Relaxed structures: Ba2ZrO4

Films of Ba2ZrO4 with (100) faces were cut to different thicknesses. Each has the bulk's composition, and bare surfaces. The in-plane lattice was held at the bulk's, and all atoms relaxed.

The (100) surface of Ba2ZrO4 (I4/mmm), 4.2 Å film, relaxed in HSE06:
14
Lattice="13.422 0 0 0 4.1868 0 0 0 15.0859" pbc="T T F"
O 0 0 6.046
Ba 2.138 2.093 6.432
Ba 11.284 2.093 6.432
O 6.711 0 6.943
O 4.614 2.093 7.107
Zr 6.711 2.093 7.122
O 8.808 2.093 7.107
Zr 0 0 7.964
O 2.097 0 7.979
O 11.325 0 7.979
O 0 2.093 8.143
Ba 4.573 0 8.654
Ba 8.849 0 8.654
O 6.711 2.093 9.04

The (100) surface of Ba2ZrO4 (I4/mmm), 4.2 Å film, relaxed in PBEsol:
14
Lattice="13.3243 0 0 0 4.1719 0 0 0 15.0859" pbc="T T F"
O 0 0 6.072
Ba 2.105 2.086 6.448
Ba 11.219 2.086 6.448
O 6.662 0 6.905
O 4.563 2.086 7.105
Zr 6.662 2.086 7.087
O 8.762 2.086 7.105
Zr 0 0 7.999
O 2.1 0 7.981
O 11.225 0 7.981
O 0 2.086 8.181
Ba 4.557 0 8.637
Ba 8.767 0 8.637
O 6.662 2.086 9.014

The (100) surface of Ba2ZrO4 (I4/mmm), 4.2 Å film, relaxed in r2SCAN:
14
Lattice="13.4746 0 0 0 4.1959 0 0 0 15.0859" pbc="T T F"
O 0 0 6.052
Ba 2.141 2.098 6.429
Ba 11.334 2.098 6.429
O 6.737 0 6.924
O 4.629 2.098 7.102
Zr 6.737 2.098 7.103
O 8.846 2.098 7.102
Zr 0 0 7.983
O 2.109 0 7.984
O 11.366 0 7.984
O 0 2.098 8.162
Ba 4.596 0 8.657
Ba 8.878 0 8.657
O 6.737 2.098 9.033

The (100) surface of Ba2ZrO4 (I4/mmm), 4.2 Å film, relaxed in r2SCAN+D3(BJ)-ATM:
14
Lattice="13.4412 0 0 0 4.1861 0 0 0 15.0859" pbc="T T F"
O 0 0 6.061
Ba 2.134 2.093 6.427
Ba 11.308 2.093 6.427
O 6.721 0 6.908
O 4.614 2.093 7.097
Zr 6.721 2.093 7.092
O 8.828 2.093 7.097
Zr 0 0 7.994
O 2.107 0 7.989
O 11.334 0 7.989
O 0 2.093 8.178
Ba 4.587 0 8.658
Ba 8.854 0 8.658
O 6.721 2.093 9.025

The (100) surface of Ba2ZrO4 (I4/mmm), 6.3 Å film, relaxed in HSE06:
21
Lattice="13.422 0 0 0 4.1868 0 0 0 17.1719" pbc="T T F"
O 0 0 6.496
O 6.711 0 6.453
Ba 2.046 2.093 6.631
Zr 6.711 2.093 6.584
Ba 11.376 2.093 6.631
O 4.614 2.093 6.718
O 8.808 2.093 6.718
Zr 0 0 8.586
O 2.119 0 8.586
Ba 4.773 0 8.586
Ba 8.649 0 8.586
O 11.303 0 8.586
O 0 2.093 8.586
O 6.711 2.093 8.586
Ba 2.046 2.093 10.54
O 4.614 2.093 10.454
O 8.808 2.093 10.454
Ba 11.376 2.093 10.54
Zr 6.711 2.093 10.588
O 0 0 10.676
O 6.711 0 10.719

The (100) surface of Ba2ZrO4 (I4/mmm), 6.3 Å film, relaxed in PBEsol:
21
Lattice="13.3243 0 0 0 4.1719 0 0 0 17.1719" pbc="T T F"
O 6.662 0 6.43
O 0 0 6.496
Ba 2.023 2.086 6.649
Zr 6.662 2.086 6.584
Ba 11.301 2.086 6.649
O 4.563 2.086 6.752
O 8.762 2.086 6.752
Zr 0 0 8.586
O 2.117 0 8.586
Ba 4.743 0 8.586
Ba 8.581 0 8.586
O 11.207 0 8.586
O 0 2.086 8.586
O 6.662 2.086 8.586
O 4.563 2.086 10.419
O 8.762 2.086 10.419
Ba 2.023 2.086 10.523
Ba 11.301 2.086 10.523
Zr 6.662 2.086 10.587
O 0 0 10.676
O 6.662 0 10.742

The (100) surface of Ba2ZrO4 (I4/mmm), 6.3 Å film, relaxed in r2SCAN:
21
Lattice="13.4746 0 0 0 4.1959 0 0 0 17.1719" pbc="T T F"
O 6.737 0 6.437
O 0 0 6.488
Ba 2.052 2.098 6.625
Zr 6.737 2.098 6.576
Ba 11.422 2.098 6.625
O 4.629 2.098 6.724
O 8.845 2.098 6.724
Zr 0 0 8.586
O 2.128 0 8.586
Ba 4.79 0 8.586
Ba 8.685 0 8.586
O 11.346 0 8.586
O 0 2.098 8.586
O 6.737 2.098 8.586
O 4.629 2.098 10.448
O 8.845 2.098 10.448
Ba 2.052 2.098 10.546
Ba 11.422 2.098 10.546
Zr 6.737 2.098 10.596
O 0 0 10.684
O 6.737 0 10.735

The (100) surface of Ba2ZrO4 (I4/mmm), 6.3 Å film, relaxed in r2SCAN+D3(BJ)-ATM:
21
Lattice="13.4412 0 0 0 4.1861 0 0 0 17.1719" pbc="T T F"
O 6.721 0 6.429
O 0 0 6.488
Ba 2.046 2.093 6.624
Zr 6.721 2.093 6.575
Ba 11.395 2.093 6.624
O 4.614 2.093 6.726
O 8.827 2.093 6.726
Zr 0 0 8.586
O 2.125 0 8.586
Ba 4.776 0 8.586
Ba 8.665 0 8.586
O 11.316 0 8.586
O 0 2.093 8.586
O 6.721 2.093 8.586
O 4.614 2.093 10.446
O 8.827 2.093 10.446
Ba 2.046 2.093 10.548
Ba 11.395 2.093 10.548
Zr 6.721 2.093 10.597
O 0 0 10.684
O 6.721 0 10.743

The (100) surface of Ba2ZrO4 (I4/mmm), 8.3 Å film, relaxed in HSE06:
28
Lattice="13.422 0 0 0 4.1868 0 0 0 19.2578" pbc="T T F"
O 0 0 6.323
O 6.711 0 6.614
Ba 2.068 2.093 6.565
Ba 11.354 2.093 6.565
Zr 6.711 2.093 6.757
O 4.63 2.093 6.874
O 8.792 2.093 6.874
Zr 0 0 8.338
O 2.118 0 8.31
O 11.304 0 8.31
O 0 2.093 8.434
Ba 4.739 0 8.595
Ba 8.683 0 8.595
O 6.711 2.093 8.739
O 0 0 10.519
Ba 1.972 2.093 10.663
Ba 11.45 2.093 10.663
O 6.711 0 10.824
O 4.593 2.093 10.948
Zr 6.711 2.093 10.92
O 8.829 2.093 10.948
O 2.081 0 12.383
O 11.341 0 12.383
Zr 0 0 12.501
O 0 2.093 12.644
Ba 4.643 0 12.692
Ba 8.779 0 12.692
O 6.711 2.093 12.935

The (100) surface of Ba2ZrO4 (I4/mmm), 8.3 Å film, relaxed in PBEsol:
28
Lattice="13.3243 0 0 0 4.1719 0 0 0 19.2578" pbc="T T F"
O 0 0 6.335
O 6.662 0 6.591
Ba 2.045 2.086 6.591
Ba 11.279 2.086 6.591
Zr 6.662 2.086 6.75
O 4.58 2.086 6.914
O 8.745 2.086 6.914
O 2.118 0 8.315
O 11.206 0 8.315
Zr 0 0 8.354
O 0 2.086 8.46
Ba 4.711 0 8.604
Ba 8.613 0 8.604
O 6.662 2.086 8.735
O 0 0 10.522
Ba 1.951 2.086 10.654
Ba 11.373 2.086 10.654
O 6.662 0 10.798
O 4.544 2.086 10.943
Zr 6.662 2.086 10.904
O 8.78 2.086 10.943
O 2.082 0 12.344
O 11.242 0 12.344
Zr 0 0 12.508
Ba 4.617 0 12.666
Ba 8.707 0 12.666
O 0 2.086 12.667
O 6.662 2.086 12.922

The (100) surface of Ba2ZrO4 (I4/mmm), 8.3 Å film, relaxed in r2SCAN:
28
Lattice="13.4746 0 0 0 4.1959 0 0 0 19.2578" pbc="T T F"
O 0 0 6.313
O 6.737 0 6.6
Ba 2.08 2.098 6.556
Ba 11.394 2.098 6.556
Zr 6.737 2.098 6.748
O 4.644 2.098 6.883
O 8.831 2.098 6.883
Zr 0 0 8.335
O 2.128 0 8.315
O 11.346 0 8.315
O 0 2.098 8.436
Ba 4.759 0 8.61
Ba 8.716 0 8.61
O 6.737 2.098 8.739
O 0 0 10.519
Ba 1.979 2.098 10.648
Ba 11.496 2.098 10.648
O 6.737 0 10.822
O 4.609 2.098 10.943
Zr 6.737 2.098 10.923
O 8.866 2.098 10.943
O 2.094 0 12.375
O 11.381 0 12.375
Zr 0 0 12.509
Ba 4.657 0 12.701
Ba 8.818 0 12.701
O 0 2.098 12.657
O 6.737 2.098 12.945

The (100) surface of Ba2ZrO4 (I4/mmm), 8.3 Å film, relaxed in r2SCAN+D3(BJ)-ATM:
28
Lattice="13.4412 0 0 0 4.1861 0 0 0 19.2578" pbc="T T F"
O 0 0 6.316
O 6.721 0 6.593
Ba 2.075 2.093 6.558
Ba 11.366 2.093 6.558
Zr 6.721 2.093 6.747
O 4.628 2.093 6.887
O 8.813 2.093 6.887
Zr 0 0 8.34
O 2.125 0 8.322
O 11.316 0 8.322
O 0 2.093 8.442
Ba 4.746 0 8.616
Ba 8.695 0 8.616
O 6.721 2.093 8.738
O 0 0 10.52
Ba 1.974 2.093 10.642
Ba 11.467 2.093 10.642
O 6.721 0 10.816
O 4.595 2.093 10.936
Zr 6.721 2.093 10.918
O 8.846 2.093 10.936
O 2.092 0 12.371
O 11.349 0 12.371
Zr 0 0 12.51
Ba 4.645 0 12.7
Ba 8.796 0 12.7
O 0 2.093 12.664
O 6.721 2.093 12.942

The (100) surface of Ba2ZrO4 (I4/mmm), 10.4 Å film, relaxed in HSE06:
35
Lattice="13.422 0 0 0 4.1868 0 0 0 21.3437" pbc="T T F"
O 0 0 6.459
O 6.711 0 6.454
Ba 2.048 2.093 6.637
Zr 6.711 2.093 6.602
Ba 11.374 2.093 6.637
O 4.617 2.093 6.759
O 8.805 2.093 6.759
Zr 0 0 8.501
O 2.11 0 8.477
Ba 4.753 0 8.541
Ba 8.669 0 8.541
O 11.312 0 8.477
O 0 2.093 8.576
O 6.711 2.093 8.585
O 0 0 10.672
O 6.711 0 10.672
Ba 1.973 2.093 10.672
O 4.598 2.093 10.672
Zr 6.711 2.093 10.672
O 8.824 2.093 10.672
Ba 11.449 2.093 10.672
Zr 0 0 12.843
Ba 4.753 0 12.803
Ba 8.669 0 12.803
O 0 2.093 12.768
O 6.711 2.093 12.759
O 2.11 0 12.867
O 11.312 0 12.867
O 4.617 2.093 14.585
O 8.805 2.093 14.585
Ba 2.048 2.093 14.706
Zr 6.711 2.093 14.742
Ba 11.374 2.093 14.706
O 0 0 14.885
O 6.711 0 14.89

The (100) surface of Ba2ZrO4 (I4/mmm), 10.4 Å film, relaxed in PBEsol:
35
Lattice="13.3243 0 0 0 4.1719 0 0 0 21.3437" pbc="T T F"
O 6.662 0 6.438
O 0 0 6.469
Zr 6.662 2.086 6.605
Ba 2.026 2.086 6.667
Ba 11.299 2.086 6.667
O 4.568 2.086 6.805
O 8.757 2.086 6.805
Zr 0 0 8.513
O 2.11 0 8.488
O 11.214 0 8.488
Ba 4.725 0 8.556
Ba 8.599 0 8.556
O 0 2.086 8.593
O 6.662 2.086 8.591
O 0 0 10.672
O 6.662 0 10.672
Ba 1.955 2.086 10.672
O 4.547 2.086 10.672
Zr 6.662 2.086 10.672
O 8.778 2.086 10.672
Ba 11.369 2.086 10.672
Zr 0 0 12.831
Ba 4.725 0 12.788
Ba 8.599 0 12.788
O 0 2.086 12.75
O 6.662 2.086 12.753
O 2.11 0 12.856
O 11.214 0 12.856
O 4.568 2.086 14.538
O 8.757 2.086 14.538
Ba 2.026 2.086 14.676
Zr 6.662 2.086 14.739
Ba 11.299 2.086 14.676
O 0 0 14.875
O 6.662 0 14.906

The (100) surface of Ba2ZrO4 (I4/mmm), 10.4 Å film, relaxed in r2SCAN:
35
Lattice="13.4746 0 0 0 4.1959 0 0 0 21.3437" pbc="T T F"
O 0 0 6.448
O 6.737 0 6.434
Ba 2.055 2.098 6.628
Zr 6.737 2.098 6.588
Ba 11.42 2.098 6.628
O 4.632 2.098 6.761
O 8.843 2.098 6.761
Zr 0 0 8.499
O 2.12 0 8.479
Ba 4.771 0 8.543
Ba 8.704 0 8.543
O 11.355 0 8.479
O 0 2.098 8.574
O 6.737 2.098 8.58
O 0 0 10.672
O 6.737 0 10.672
Ba 1.98 2.098 10.672
O 4.614 2.098 10.672
Zr 6.737 2.098 10.672
O 8.86 2.098 10.672
Ba 11.495 2.098 10.672
Zr 0 0 12.845
Ba 4.771 0 12.801
Ba 8.704 0 12.801
O 0 2.098 12.77
O 6.737 2.098 12.764
O 2.12 0 12.865
O 11.355 0 12.865
O 4.632 2.098 14.582
O 8.843 2.098 14.582
Ba 2.055 2.098 14.716
Ba 11.42 2.098 14.716
Zr 6.737 2.098 14.756
O 0 0 14.896
O 6.737 0 14.909

The (100) surface of Ba2ZrO4 (I4/mmm), 10.4 Å film, relaxed in r2SCAN+D3(BJ)-ATM:
35
Lattice="13.4412 0 0 0 4.1861 0 0 0 21.3437" pbc="T T F"
O 6.721 0 6.429
O 0 0 6.452
Ba 2.049 2.093 6.632
Zr 6.721 2.093 6.59
Ba 11.392 2.093 6.632
O 4.617 2.093 6.769
O 8.825 2.093 6.769
Zr 0 0 8.505
O 2.118 0 8.487
Ba 4.757 0 8.55
Ba 8.684 0 8.55
O 11.324 0 8.487
O 0 2.093 8.579
O 6.721 2.093 8.582
O 0 0 10.672
O 6.721 0 10.672
Ba 1.977 2.093 10.672
O 4.6 2.093 10.672
Zr 6.721 2.093 10.672
O 8.841 2.093 10.672
Ba 11.464 2.093 10.672
Zr 0 0 12.838
Ba 4.757 0 12.794
Ba 8.684 0 12.794
O 0 2.093 12.764
O 6.721 2.093 12.762
O 2.118 0 12.857
O 11.324 0 12.857
O 4.617 2.093 14.575
O 8.825 2.093 14.575
Ba 2.049 2.093 14.712
Ba 11.392 2.093 14.712
Zr 6.721 2.093 14.754
O 0 0 14.892
O 6.721 0 14.915
